Relaxed structures: ScCuO2

In ScCuO2, a fraction x of the Sc atoms was replaced by Ga. Every composition used one cell of 12 atoms with 3 of these sites, and the atoms and the lattice relaxed.

ScCuO2 (C2/m), relaxed in r2SCAN (VASP):
{"group": "C2/m", "cell": {"a": 5.584, "b": 3.224, "c": 5.995, "beta": 108.1}, "sites": [["Cu", "2a", 0, 0, 0], ["O", "4i", 0.1069, 0, 0.3209], ["Sc", "2d", 0, 0.5, 0.5]]}

ScCuO2 (C2/m), relaxed in MS-B86bl (VASP):
{"group": "C2/m", "cell": {"a": 5.651, "b": 3.259, "c": 6.023, "beta": 108.08}, "sites": [["Cu", "2a", 0, 0, 0], ["O", "4i", 0.1078, 0, 0.3219], ["Sc", "2d", 0, 0.5, 0.5]]}

ScCuO2 (C2/m), relaxed in vdW-DF-C09 (SIESTA):
{"group": "C2/m", "cell": {"a": 5.534, "b": 3.195, "c": 5.995, "beta": 107.91}, "sites": [["Cu", "2a", 0, 0, 0], ["O", "4i", 0.1073, 0, 0.3218], ["Sc", "2d", 0, 0.5, 0.5]]}

Sc2GaCu3O6 (C2/m), relaxed in r2SCAN (VASP):
{"group": "C2/m", "cell": {"a": 5.446, "b": 9.434, "c": 5.993, "beta": 107.78}, "sites": [["Cu", "2a", 0, 0, 0], ["Cu", "4g", 0, 0.3436, 0], ["Ga", "2d", 0, 0.5, 0.5], ["O", "4i", 0.122, 0, 0.3215], ["O", "8j", 0.0988, 0.3415, 0.3217], ["Sc", "4h", 0, 0.1667, 0.5]]}

Sc2GaCu3O6 (C2/m), relaxed in MS-B86bl (VASP):
{"group": "C2/m", "cell": {"a": 5.5, "b": 9.534, "c": 6.043, "beta": 108.24}, "sites": [["Cu", "2a", 0, 0, 0], ["Cu", "4g", 0, 0.3451, 0], ["Ga", "2d", 0, 0.5, 0.5], ["O", "4i", 0.1205, 0, 0.3222], ["O", "8j", 0.0978, 0.3414, 0.3224], ["Sc", "4h", 0, 0.1667, 0.5]]}

Sc2GaCu3O6 (C2/m), relaxed in vdW-DF-C09 (SIESTA):
{"group": "C2/m", "cell": {"a": 5.42, "b": 9.391, "c": 6.002, "beta": 107.57}, "sites": [["Cu", "2a", 0, 0, 0], ["Cu", "4g", 0, 0.3441, 0], ["Ga", "2d", 0, 0.5, 0.5], ["O", "4i", 0.1187, 0, 0.3214], ["O", "8j", 0.1008, 0.3398, 0.3216], ["Sc", "4h", 0, 0.1667, 0.5]]}

ScGa2Cu3O6 (C2/m), relaxed in r2SCAN (VASP):
{"group": "C2/m", "cell": {"a": 5.293, "b": 9.165, "c": 5.994, "beta": 107.15}, "sites": [["Cu", "2a", 0, 0, 0], ["Cu", "4g", 0, 0.3234, 0], ["Ga", "4h", 0, 0.1667, 0.5], ["O", "4i", 0.0904, 0, 0.3221], ["O", "8j", 0.1155, 0.3248, 0.322], ["Sc", "2d", 0, 0.5, 0.5]]}

GaCuO2 (C2/m), relaxed in r2SCAN (VASP):
{"group": "C2/m", "cell": {"a": 5.15, "b": 2.974, "c": 5.983, "beta": 106.66}, "sites": [["Cu", "2a", 0, 0, 0], ["Ga", "2d", 0, 0.5, 0.5], ["O", "4i", 0.1079, 0, 0.3238]]}

GaCuO2 (C2/m), relaxed in MS-B86bl (VASP):
{"group": "C2/m", "cell": {"a": 5.193, "b": 2.996, "c": 6.031, "beta": 106.79}, "sites": [["Cu", "2a", 0, 0, 0], ["Ga", "2d", 0, 0.5, 0.5], ["O", "4i", 0.1077, 0, 0.3241]]}

GaCuO2 (started in C2/m), relaxed in vdW-DF-C09 (SIESTA):
{"group": "R-3m", "cell": {"a": 2.979, "c": 17.26}, "sites": [["Cu", "3a", 0, 0, 0], ["Ga", "3b", 0, 0, 0.5], ["O", "6c", 0, 0, 0.1074]]}
